Computed properties of Ca3MnReSe7 (I4mm)

This crystal was built from Ca3MnReO7 (I4mm; itself made from Ca3Mn2O7 by substitution) by replacing O by Se.

PBEsol: plane-wave DFT (VASP), gave the structure

Computing times, on virtual CPUs of a shared server
Method | k-points | One run
PBEsol (VASP) | 7×7×7 | 5.1 min on 16 CPUs
One run is the wall time to compute the 12-atom cell from scratch, at fixed geometry with those k-points, plus any analysis of its bands, orbitals and charges, which differs between methods.

An atom moved by 0.8 Å as the cell relaxed, so its bonds may not be those that it was built with. The cell's proportions changed by 44% as it relaxed. A machine-learned potential finds that this structure, once disturbed, distorts and gains at least 138 meV per atom. The density of states is a broadened average over interpolated bands, and can be 20% or more from the value at the Fermi level itself. The formation energy's elemental references include antiferromagnetic fcc Mn. The spins were started parallel, and another order may lie lower.

The crystal is tetragonal (I4mm). Its primitive cell in extended XYZ format, in Å:
12
Lattice="0 -4.26 0 -4.26 0 0 2.13 -2.13 -15.8222" pbc="T T T"
Se -2.13 -2.13 -15.737
Se 0 -4.26 -6.417
Se -2.13 -2.13 -9.077
Se -2.13 -4.26 -2.885
Se 0 -2.13 -2.885
Se 0 -2.13 -12.125
Se -2.13 -4.26 -12.125
Ca -2.13 -2.13 -0.588
Ca 0 -4.26 -9.483
Ca -2.13 -2.13 -6.294
Mn 0 -4.26 -4.008
Re -2.13 -2.13 -13.308

Property | PBEsol
Formation energy (eV/atom) | −0.819
Spin moment per atom (μB) | 0.34
Volume per atom (Å³) | 23.93
Density of states within 0.4 eV of E_F (states/eV per atom) | 0.51

It has no band gap in PBEsol, and the states at the Fermi level are mainly Re d and Se p.